Relaxed structures: WMoS2Se2

Biaxial strain was applied to WMoS2Se2 in the (001) plane. Positive strain is tensile. Indices refer to the conventional cell of the ordered crystal (Pm). On the hexagonal axes of the simpler crystal in which S and Se aren't told apart, (001) is of the type {0001}. The atoms and the rest of the lattice relaxed, so that the only stress is the imposed one.

WMoS2Se2 (Pm), -1.5% biaxial strain in the (001) plane, relaxed in PBE+D3(BJ) (VASP):
{"group": "Pm", "cell": {"a": 5.484, "b": 3.169, "c": 12.668, "beta": 98.39}, "sites": [["Mo", "1a", 0.9955, 0, 0.9941], ["Mo", "1b", 0.5008, 0.5, 0.9947], ["S", "1a", 0.8758, 0, 0.6302], ["S", "1b", 0.2928, 0.5, 0.3809], ["S", "1b", 0.3792, 0.5, 0.6319], ["S", "1b", 0.7896, 0.5, 0.8709], ["Se", "1a", 0.2855, 0, 0.8577], ["Se", "1a", 0.376, 0, 0.1309], ["Se", "1a", 0.7889, 0, 0.3677], ["Se", "1b", 0.8796, 0.5, 0.1325], ["W", "1a", 0.4995, 0, 0.506], ["W", "1b", 0.0046, 0.5, 0.5066]]}

WMoS2Se2 (Pm), +1.5% biaxial strain in the (001) plane, relaxed in PBE+D3(BJ) (VASP):
{"group": "Pm", "cell": {"a": 5.651, "b": 3.265, "c": 12.471, "beta": 98.8}, "sites": [["Mo", "1a", 0.9946, 0, 0.994], ["Mo", "1b", 0.5017, 0.5, 0.9947], ["S", "1a", 0.8755, 0, 0.6293], ["S", "1b", 0.2929, 0.5, 0.3814], ["S", "1b", 0.3793, 0.5, 0.6315], ["S", "1b", 0.7896, 0.5, 0.8713], ["Se", "1a", 0.2857, 0, 0.8585], ["Se", "1a", 0.3756, 0, 0.13], ["Se", "1a", 0.789, 0, 0.3685], ["Se", "1b", 0.8798, 0.5, 0.1321], ["W", "1a", 0.4986, 0, 0.506], ["W", "1b", 0.0056, 0.5, 0.5067]]}

WMoS2Se2 (Pm), +3% biaxial strain in the (001) plane, relaxed in PBE+D3(BJ) (VASP):
{"group": "Pm", "cell": {"a": 5.735, "b": 3.313, "c": 12.376, "beta": 99.01}, "sites": [["Mo", "1a", 0.9942, 0, 0.994], ["Mo", "1b", 0.5021, 0.5, 0.9948], ["S", "1a", 0.8753, 0, 0.6289], ["S", "1b", 0.2929, 0.5, 0.3816], ["S", "1b", 0.3793, 0.5, 0.6314], ["S", "1b", 0.7896, 0.5, 0.8715], ["Se", "1a", 0.2859, 0, 0.8588], ["Se", "1a", 0.3755, 0, 0.1296], ["Se", "1a", 0.7891, 0, 0.3689], ["Se", "1b", 0.8798, 0.5, 0.1319], ["W", "1a", 0.4981, 0, 0.506], ["W", "1b", 0.006, 0.5, 0.5067]]}

WMoS2Se2 (Pm), +3% biaxial strain in the (001) plane, other dimensions held, relaxed in PBE+D3(BJ) (VASP):
{"group": "Pm", "cell": {"a": 5.735, "b": 3.313, "c": 12.58, "beta": 98.85}, "sites": [["Mo", "1a", 0.9943, 0, 0.9941], ["Mo", "1b", 0.502, 0.5, 0.9947], ["S", "1a", 0.8748, 0, 0.6269], ["S", "1b", 0.2937, 0.5, 0.3836], ["S", "1b", 0.3784, 0.5, 0.6295], ["S", "1b", 0.7905, 0.5, 0.8736], ["Se", "1a", 0.2864, 0, 0.8607], ["Se", "1a", 0.375, 0, 0.1275], ["Se", "1a", 0.7897, 0, 0.3708], ["Se", "1b", 0.8789, 0.5, 0.13], ["W", "1a", 0.4982, 0, 0.506], ["W", "1b", 0.0059, 0.5, 0.5066]]}
